Relaxed structures: SnSiGe2

One point defect at a time was put into SnSiGe2: Ge-on-Si antisite; Ge vacancy (site 1 of 2); Si-on-Ge antisite (site 2 of 2). The perfect cell has 32 atoms. Its lattice was held, and the atoms relaxed.

SnSiGe2 (Pmc21), relaxed in HSE06:
{"group": "Pmc2_1", "cell": {"a": 4.098, "b": 7.125, "c": 6.778}, "sites": [["Ge", "2a", 0, 0.3158, 0.4835], ["Ge", "2b", 0.5, 0.1482, 0.0176], ["Si", "2b", 0.5, 0.1602, 0.3752], ["Sn", "2a", 0, 0.3284, 0.8737]]}

SnSiGe2 (Pmc21), relaxed in HSEsol:
{"group": "Pmc2_1", "cell": {"a": 4.066, "b": 7.061, "c": 6.723}, "sites": [["Ge", "2a", 0, 0.3162, 0.4837], ["Ge", "2b", 0.5, 0.1483, 0.0176], ["Si", "2b", 0.5, 0.1607, 0.3753], ["Sn", "2a", 0, 0.3283, 0.8735]]}

A neutral Ge-on-Si antisite in SnSiGe2 (Pmc21), 32-atom cell, relaxed in r2SCAN:
32
Lattice="0 7.1172 6.7783 0 -7.1172 6.7783 8.1902 0 6.7783" pbc="T T T"
Ge 2.048 -1.046 3.27
Si 2.048 1.151 4.225
Ge 2.048 1.091 6.638
Ge 6.137 1.041 6.652
Ge 4.132 -2.272 6.874
Ge 0 4.873 6.899
Ge 2.048 -1.144 7.627
Si 6.147 -1.143 7.624
Sn 4.101 2.338 7.636
Si 2.048 5.976 7.628
Ge 6.139 -1.045 10.04
Ge 2.048 -1.05 10.092
Ge 4.099 -4.866 10.278
Ge 0 2.246 10.279
Ge 4.095 2.245 10.279
Ge 8.186 2.251 10.278
Si 6.142 -5.976 11.014
Sn 4.103 -2.335 11.035
Sn 8.185 -2.334 11.013
Si 2.048 1.149 11.027
Si 6.143 1.142 11.014
Sn 4.101 4.783 11.013
Ge 6.148 1.041 13.43
Ge 2.048 1.053 13.443
Ge 8.154 -2.272 13.653
Ge 4.095 -2.245 13.678
Sn 8.18 -4.794 14.414
Si 6.138 -1.143 14.403
Sn 4.105 2.324 14.414
Sn 8.185 2.338 14.414
Ge 6.146 -1.045 16.818
Sn 8.183 -2.335 17.814

A neutral Ge-on-Si antisite in SnSiGe2 (Pmc21), 32-atom cell, relaxed in PBEsol:
32
Lattice="0 7.1131 6.7521 0 -7.1131 6.7521 8.1809 0 6.7521" pbc="T T T"
Ge 2.045 -1.047 3.253
Si 2.045 1.144 4.205
Ge 6.129 1.042 6.624
Ge 2.045 1.093 6.611
Ge 4.128 -2.27 6.853
Ge 0 4.872 6.88
Ge 2.045 -1.139 7.591
Si 6.139 -1.137 7.589
Sn 4.096 2.345 7.608
Si 2.045 5.98 7.592
Ge 6.131 -1.045 9.997
Ge 2.045 -1.05 10.051
Ge 4.094 -4.866 10.244
Ge 0 2.24 10.245
Ge 4.091 2.24 10.245
Ge 8.177 2.247 10.244
Si 6.135 -5.978 10.968
Sn 4.098 -2.339 10.995
Sn 8.174 -2.339 10.969
Si 2.045 1.143 10.982
Si 6.136 1.135 10.968
Sn 4.097 4.774 10.969
Ge 6.142 1.042 13.376
Ge 2.045 1.056 13.39
Ge 8.143 -2.27 13.605
Ge 4.091 -2.241 13.632
Si 6.132 -1.137 14.341
Sn 8.169 -4.784 14.36
Sn 4.102 2.329 14.36
Sn 8.175 2.345 14.36
Ge 6.14 -1.045 16.749
Sn 8.173 -2.339 17.747

A neutral Ge-on-Si antisite in SnSiGe2 (Pmc21), 32-atom cell, relaxed in HSE06:
32
Lattice="0 7.1247 6.7779 0 -7.1247 6.7779 8.1967 0 6.7779" pbc="T T T"
Ge 2.049 -1.055 3.274
Si 2.049 1.15 4.223
Ge 2.049 1.099 6.641
Ge 6.142 1.05 6.655
Ge 4.135 -2.273 6.873
Ge 0 4.879 6.898
Ge 2.049 -1.144 7.625
Si 6.152 -1.142 7.623
Sn 4.104 2.347 7.634
Si 2.049 5.986 7.627
Ge 6.144 -1.055 10.043
Ge 2.049 -1.058 10.095
Ge 4.102 -4.872 10.275
Ge 0 2.247 10.277
Ge 4.098 2.247 10.277
Ge 8.193 2.253 10.275
Si 6.147 -5.984 11.011
Sn 4.106 -2.343 11.035
Sn 8.191 -2.343 11.011
Si 2.049 1.148 11.025
Si 6.148 1.14 11.011
Sn 4.104 4.782 11.011
Ge 2.049 1.062 13.446
Ge 6.153 1.05 13.433
Ge 8.16 -2.273 13.65
Ge 4.098 -2.245 13.676
Sn 8.186 -4.793 14.412
Si 6.143 -1.142 14.401
Sn 4.109 2.331 14.412
Sn 8.191 2.347 14.412
Ge 6.152 -1.055 16.821
Sn 8.189 -2.343 17.812

A neutral Ge-on-Si antisite in SnSiGe2 (Pmc21), 32-atom cell, relaxed in HSEsol:
32
Lattice="0 7.0612 6.7232 0 -7.0612 6.7232 8.1321 0 6.7232" pbc="T T T"
Ge 2.033 -1.047 3.247
Si 2.033 1.142 4.19
Ge 6.094 1.042 6.602
Ge 2.033 1.088 6.59
Ge 4.1 -2.254 6.817
Ge 0 4.833 6.841
Ge 2.033 -1.136 7.564
Si 6.103 -1.134 7.561
Sn 4.071 2.325 7.574
Si 2.033 5.929 7.564
Ge 2.033 -1.05 10.011
Ge 6.095 -1.046 9.963
Ge 4.07 -4.826 10.192
Ge 0 2.23 10.193
Ge 4.066 2.23 10.193
Ge 8.129 2.235 10.192
Si 6.099 -5.928 10.922
Sn 4.073 -2.321 10.946
Sn 8.127 -2.321 10.924
Si 2.033 1.14 10.934
Si 6.1 1.133 10.922
Sn 4.071 4.741 10.924
Ge 6.104 1.042 13.325
Ge 2.033 1.053 13.337
Ge 8.099 -2.254 13.54
Ge 4.066 -2.228 13.564
Sn 8.123 -4.751 14.297
Si 6.095 -1.134 14.284
Sn 4.075 2.31 14.297
Sn 8.127 2.325 14.297
Ge 6.103 -1.046 16.686
Sn 8.125 -2.321 17.669

A neutral Ge vacancy (site 1 of 2) in SnSiGe2 (Pmc21), 32-atom cell, spin-polarized, relaxed in r2SCAN:
31
Lattice="0 7.1172 6.7783 0 -7.1172 6.7783 8.1902 0 6.7783" pbc="T T T"
Ge 2.048 -1.078 3.319
Ge 0.023 2.292 3.518
Si 2.048 1.134 4.236
Ge 2.048 1.048 6.659
Ge 6.136 1.067 6.655
Ge 4.099 -2.255 6.899
Ge 0.032 4.902 6.862
Si 2.048 -1.148 7.598
Si 6.141 -1.131 7.616
Sn 0.01 2.356 7.63
Sn 4.085 2.356 7.63
Sn 0 -4.79 7.653
Si 2.048 5.998 7.69
Ge 5.971 -1.07 10.054
Ge 4.072 -4.826 10.296
Ge 0.049 2.166 10.284
Ge 4.046 2.166 10.284
Si 6.148 -5.964 11.011
Sn 8.111 -2.387 11.026
Sn 0.464 -2.196 10.963
Sn 3.631 -2.196 10.963
Si 2.048 0.944 11.026
Si 6.137 1.153 11.011
Sn 4.175 4.73 11.026
Ge 2.048 1.058 13.443
Ge 6.149 1.067 13.434
Ge 4.063 -2.215 13.64
Ge 8.187 -2.255 13.677
Si 6.144 -1.131 14.394
Sn 4.096 2.327 14.431
Ge 6.315 -1.07 16.832

A neutral Ge vacancy (site 1 of 2) in SnSiGe2 (Pmc21), 32-atom cell, spin-polarized, relaxed in PBEsol:
31
Lattice="0 7.1131 6.7521 0 -7.1131 6.7521 8.1809 0 6.7521" pbc="T T T"
Ge 2.045 -1.076 3.291
Ge 0.036 2.299 3.494
Si 2.045 1.131 4.242
Ge 6.125 1.06 6.619
Ge 2.045 0.976 6.658
Ge 0.028 4.899 6.807
Ge 0.051 -2.212 6.912
Ge 4.039 -2.212 6.912
Sn 0.009 -4.769 7.601
Si 6.131 -1.143 7.573
Sn 0.024 2.363 7.593
Sn 4.067 2.363 7.593
Si 2.045 5.99 7.642
Si 2.045 -1.115 7.885
Ge 5.979 -1.07 10.002
Ge 4.055 -4.814 10.246
Ge 0.056 2.156 10.239
Ge 4.035 2.156 10.239
Sn 0.485 -2.166 10.876
Sn 3.605 -2.166 10.876
Si 2.045 0.86 10.906
Si 6.136 -5.958 10.953
Sn 8.114 -2.388 11.016
Si 6.135 1.155 10.953
Sn 4.158 4.726 11.016
Ge 2.045 1.028 13.334
Ge 6.146 1.06 13.371
Ge 4.062 -2.214 13.56
Si 6.141 -1.143 14.325
Sn 4.081 2.344 14.353
Ge 6.292 -1.07 16.755

A neutral Si-on-Ge antisite (site 2 of 2) in SnSiGe2 (Pmc21), 32-atom cell, relaxed in r2SCAN:
32
Lattice="0 7.1172 6.7783 0 -7.1172 6.7783 8.1902 0 6.7783" pbc="T T T"
Ge 2.039 -1.042 3.265
Si 0 2.245 3.505
Si 2.018 1.159 4.224
Sn 0 -2.337 4.251
Ge 2.042 1.051 6.648
Ge 6.147 1.051 6.663
Ge 0 -2.254 6.898
Ge 4.094 -2.246 6.89
Ge 0 4.865 6.883
Si 2.046 -1.139 7.624
Si 6.145 -1.144 7.624
Sn 0 2.334 7.641
Sn 4.091 2.332 7.631
Si 2.046 5.974 7.624
Sn 0 -4.787 7.67
Ge 2.043 -1.054 10.046
Ge 6.151 -1.042 10.044
Ge 4.091 -4.868 10.279
Ge 0 2.246 10.284
Ge 4.099 2.249 10.279
Si 6.143 -5.979 11.021
Sn 0 -2.366 11.013
Sn 4.1 -2.327 11.022
Si 2.048 1.138 11.021
Si 6.172 1.159 11.003
Sn 4.09 4.79 11.022
Ge 2.043 1.051 13.442
Ge 6.149 1.051 13.426
Ge 4.096 -2.246 13.669
Si 6.144 -1.139 14.402
Sn 4.099 2.332 14.409
Ge 6.147 -1.054 16.824

A neutral Si-on-Ge antisite (site 2 of 2) in SnSiGe2 (Pmc21), 32-atom cell, relaxed in PBEsol:
32
Lattice="0 7.1131 6.7521 0 -7.1131 6.7521 8.1809 0 6.7521" pbc="T T T"
Ge 2.036 -1.042 3.25
Si 0 2.24 3.498
Sn 0 -2.344 4.238
Si 2.015 1.154 4.202
Ge 2.039 1.052 6.617
Ge 6.14 1.052 6.636
Ge 0 -2.251 6.88
Ge 4.089 -2.242 6.87
Ge 0 4.866 6.861
Sn 0 -4.778 7.645
Si 2.043 -1.131 7.59
Si 6.138 -1.137 7.589
Sn 0 2.34 7.611
Sn 4.086 2.338 7.602
Si 2.043 5.976 7.589
Ge 2.04 -1.055 10.004
Ge 6.145 -1.042 10.002
Ge 4.087 -4.869 10.245
Ge 0 2.241 10.25
Ge 4.094 2.244 10.245
Si 6.136 -5.983 10.974
Sn 0 -2.374 10.971
Sn 4.097 -2.333 10.98
Si 2.045 1.13 10.974
Si 6.166 1.154 10.954
Sn 4.084 4.78 10.98
Ge 2.041 1.052 13.388
Ge 6.142 1.052 13.369
Ge 4.092 -2.242 13.622
Si 6.138 -1.131 14.342
Sn 4.095 2.338 14.354
Ge 6.141 -1.055 16.756

A neutral Si-on-Ge antisite (site 2 of 2) in SnSiGe2 (Pmc21), 32-atom cell, relaxed in HSE06:
32
Lattice="0 7.1247 6.7779 0 -7.1247 6.7779 8.1967 0 6.7779" pbc="T T T"
Ge 2.04 -1.049 3.269
Si 0 2.246 3.503
Si 2.019 1.16 4.222
Sn 0 -2.344 4.25
Ge 2.043 1.059 6.65
Ge 6.152 1.058 6.667
Ge 0 -2.257 6.897
Ge 4.097 -2.249 6.888
Ge 0 4.87 6.881
Si 2.048 -1.139 7.622
Si 6.15 -1.144 7.622
Sn 0 2.341 7.64
Sn 4.094 2.34 7.63
Si 2.047 5.981 7.622
Sn 0 -4.788 7.67
Ge 2.044 -1.062 10.049
Ge 6.156 -1.049 10.046
Ge 4.094 -4.874 10.277
Ge 0 2.248 10.282
Ge 4.103 2.251 10.277
Si 6.148 -5.987 11.019
Sn 0 -2.375 11.011
Sn 4.104 -2.334 11.02
Si 2.049 1.137 11.019
Si 6.178 1.16 11
Sn 4.093 4.79 11.02
Ge 2.045 1.058 13.445
Ge 6.154 1.059 13.428
Ge 4.1 -2.249 13.666
Si 6.149 -1.139 14.4
Sn 4.102 2.34 14.408
Ge 6.153 -1.062 16.826

A neutral Si-on-Ge antisite (site 2 of 2) in SnSiGe2 (Pmc21), 32-atom cell, relaxed in HSEsol:
32
Lattice="0 7.0612 6.7232 0 -7.0612 6.7232 8.1321 0 6.7232" pbc="T T T"
Ge 2.025 -1.041 3.243
Si 0 2.23 3.474
Sn 0 -2.322 4.217
Si 2.006 1.151 4.189
Ge 6.103 1.05 6.613
Ge 2.027 1.05 6.597
Ge 0 -2.239 6.839
Ge 4.065 -2.231 6.832
Ge 0 4.825 6.825
Sn 0 -4.745 7.607
Si 2.031 -1.132 7.56
Si 6.101 -1.136 7.56
Sn 0 2.319 7.579
Sn 4.062 2.318 7.57
Si 2.031 5.925 7.56
Ge 2.028 -1.053 9.968
Ge 6.107 -1.041 9.966
Ge 4.063 -4.828 10.194
Ge 0 2.231 10.198
Ge 4.07 2.233 10.194
Si 6.099 -5.931 10.929
Sn 0 -2.351 10.925
Sn 4.071 -2.313 10.932
Si 2.033 1.131 10.929
Si 6.126 1.151 10.912
Sn 4.061 4.748 10.932
Ge 2.029 1.05 13.336
Ge 6.105 1.05 13.321
Ge 4.067 -2.231 13.555
Si 6.101 -1.132 14.283
Sn 4.07 2.318 14.293
Ge 6.104 -1.053 16.691
